Crystal record: Mg2Y2Ag3Au (I4mm)

This crystal was derived from MgYAu2 (P4/mmm) by replacing 75% of the Au by Ag in an ordered pattern.

Method
Structure relaxed by r2SCAN in a DFT program. Relaxed separately: the hybrid HSE06, PBEsol and the machine-learned potential PET-OMAD-S.

Computing times, on virtual CPUs of a shared AMD EPYC server
Method | k-points | One run
r2SCAN | 7×7×7 | 68 s on 1 CPU
PBEsol | 7×7×7 | 56 s on 1 CPU
HSE06 | 6×6×6 | 74 s on 6 CPUs
PET-OMAD-S | n/a | under 1 s on 1 CPU
One run is the wall time to compute the 8-atom cell from scratch, at fixed geometry with those k-points, plus any analysis of its bands, orbitals and charges, which differs between methods.

HSE06 tends to make a metal's bands too wide and its moments too large, so a GGA is often nearer to measurement. The density of states is a broadened average over interpolated bands, and can be 20% or more from the value at the Fermi level itself.

Structure
The crystal is tetragonal (I4mm). Its primitive cell in POSCAR format:
Mg2Y2Ag3Au
1.0
-3.4517 3.4517 0
-3.4517 -3.4517 0
3.4517 0 7.0125
Mg Y Ag Au
2 2 3 1
Direct
0.2505 0.2505 0.5011
0.7505 0.7505 0.5011
0.997 0.997 0.9941
0.497 0.497 0.9941
0.1393 0.6393 0.2786
0.6362 0.1362 0.2724
0.3595 0.8595 0.7191
0.8698 0.3698 0.7396

Stability
At 0 K, r2SCAN finds no imaginary vibration at the zone centre. Its r2SCAN energy of mixing from MgYAu2 and MgYAg2 in the P4/mmm structure is −7 meV/atom.

Properties
Method | Formation energy (eV/atom) | Volume per atom (Å³) | Bulk modulus (GPa) | Density of states within 0.4 eV of E_F (states/eV per atom)
r2SCAN | −0.386 | 20.89 | n/a | 0.52
HSE06 | −0.392 | 21.30 | 65 | 0.46
PBEsol | −0.395 | 20.34 | 73 | 0.59
PET-OMAD-S | −0.397 | 20.30 | 68 | n/a

It has no band gap in r2SCAN. It has none in HSE06 either.